Relaxed structures: ScIn2AlN4

One point defect at a time was put into ScIn2AlN4: N vacancy (next to 3 In and 3 Sc); Al-on-In antisite; O interstitial. The perfect cell has 32 atoms. Its lattice was held, and the atoms relaxed.

A neutral N vacancy (next to 3 In and 3 Sc) in ScIn2AlN4 (R-3m), 32-atom cell, spin-polarized, relaxed in r2SCAN (VASP):
{"group": "R3m", "cell": {"a": 6.347, "c": 31.041}, "sites": [["Al", "3a", 0, 0, 0.5002], ["Al", "9b", 0.1684, 0.3368, 0.833], ["In", "3a", 0, 0, 0.2485], ["In", "3a", 0, 0, 0.7531], ["In", "9b", 0.1677, 0.3355, 0.5807], ["In", "9b", 0.1709, 0.3418, 0.0844], ["N", "3a", 0, 0, 0.1303], ["N", "3a", 0, 0, 0.6253], ["N", "3a", 0, 0, 0.8693], ["N", "9b", 0.0012, 0.5006, 0.869], ["N", "9b", 0.0013, 0.5007, 0.3746], ["N", "9b", 0.167, 0.3341, 0.9597], ["N", "9b", 0.1677, 0.3353, 0.4658], ["Sc", "3a", 0, 0, 0.0005], ["Sc", "9b", 0.1707, 0.3414, 0.3325]]}

A neutral N vacancy (next to 3 In and 3 Sc) in ScIn2AlN4 (R-3m), 32-atom cell, spin-polarized, relaxed in PBEsol (Quantum ESPRESSO):
{"group": "R3m", "cell": {"a": 6.326, "c": 30.857}, "sites": [["Al", "3a", 0, 0, 0.9998], ["Al", "9b", 0.0035, 0.5018, 0.0005], ["In", "3a", 0, 0, 0.2512], ["In", "3a", 0, 0, 0.7472], ["In", "9b", 0.0024, 0.5012, 0.2523], ["In", "9b", 0.0088, 0.5044, 0.7494], ["N", "3a", 0, 0, 0.3701], ["N", "3a", 0, 0, 0.6305], ["N", "3a", 0, 0, 0.8741], ["N", "9b", 0.0018, 0.5009, 0.873], ["N", "9b", 0.002, 0.501, 0.3678], ["N", "9b", 0.1672, 0.3344, 0.9641], ["N", "9b", 0.1675, 0.3349, 0.4592], ["Sc", "3a", 0, 0, 0.4995], ["Sc", "9b", 0.0097, 0.5048, 0.5009]]}

A neutral Al-on-In antisite in ScIn2AlN4 (R-3m), 32-atom cell, relaxed in r2SCAN (VASP):
{"group": "R3m", "cell": {"a": 6.347, "c": 31.041}, "sites": [["Al", "3a", 0, 0, 0.5016], ["Al", "3a", 0, 0, 0.7514], ["Al", "9b", 0.0065, 0.5032, 0.4982], ["In", "3a", 0, 0, 0.2474], ["In", "9b", 0.167, 0.3339, 0.0858], ["In", "9b", 0.167, 0.3339, 0.5815], ["N", "3a", 0, 0, 0.1311], ["N", "3a", 0, 0, 0.3743], ["N", "3a", 0, 0, 0.6257], ["N", "3a", 0, 0, 0.869], ["N", "9b", 0.0017, 0.5008, 0.6265], ["N", "9b", 0.0166, 0.5083, 0.3769], ["N", "9b", 0.1684, 0.3369, 0.2011], ["N", "9b", 0.1771, 0.3542, 0.4617], ["Sc", "3a", 0, 0, 0.001], ["Sc", "9b", 0.1674, 0.3348, 0.3345]]}

A neutral Al-on-In antisite in ScIn2AlN4 (R-3m), 32-atom cell, relaxed in PBEsol (Quantum ESPRESSO):
{"group": "R3m", "cell": {"a": 6.326, "c": 30.857}, "sites": [["Al", "3a", 0, 0, 0.2489], ["Al", "3a", 0, 0, 0.499], ["Al", "9b", 0.1692, 0.3383, 0.8349], ["In", "3a", 0, 0, 0.7521], ["In", "9b", 0.0004, 0.5002, 0.7516], ["In", "9b", 0.0004, 0.5002, 0.248], ["N", "3a", 0, 0, 0.1307], ["N", "3a", 0, 0, 0.374], ["N", "3a", 0, 0, 0.6262], ["N", "3a", 0, 0, 0.8691], ["N", "9b", 0.0026, 0.5013, 0.1319], ["N", "9b", 0.0192, 0.5096, 0.8717], ["N", "9b", 0.1676, 0.3352, 0.7064], ["N", "9b", 0.1749, 0.3498, 0.9569], ["Sc", "3a", 0, 0, 0.9989], ["Sc", "9b", 0.0013, 0.5007, 0.999]]}

A neutral O interstitial in ScIn2AlN4 (R-3m), 32-atom cell, relaxed in r2SCAN (VASP):
33
Lattice="-3.1737 -5.4971 0 -6.3475 0 0 -3.1737 1.8324 -10.3471" pbc="T T T"
N -6.266 -1.817 -9.161
N -4.67 0.922 -9.167
N -9.445 -1.82 -9.125
N -7.852 0.925 -9.104
In -7.852 -2.805 -7.832
In -9.492 0.033 -7.778
In -6.198 0.079 -7.812
In -11.054 -2.731 -7.729
O -7.219 -1.244 -6.522
N -9.391 -3.624 -6.379
N -6.271 -3.62 -6.281
N -4.703 -0.917 -6.279
N -8.43 -0.633 -6.075
Al -7.914 -4.532 -5.204
Al -9.566 -1.932 -5.245
Al -6.129 -1.862 -5.201
Al -4.927 -4.515 -5.115
N -7.965 -2.678 -4.12
N -4.707 -2.716 -4.115
N -6.363 0.036 -4.13
N -3.264 0.214 -3.954
In -7.933 -0.869 -2.753
In -9.488 -3.64 -2.697
In -4.734 -0.855 -2.684
In -6.35 -3.581 -2.63
N -7.896 -4.551 -1.267
N -4.704 -4.554 -1.303
N -6.292 -1.795 -1.328
N -3.124 -1.803 -1.316
Sc -9.452 -5.469 -0.075
Sc -6.291 -5.469 -0.08
Sc -7.88 -2.738 -0.065
Sc -4.686 -2.731 -0.036
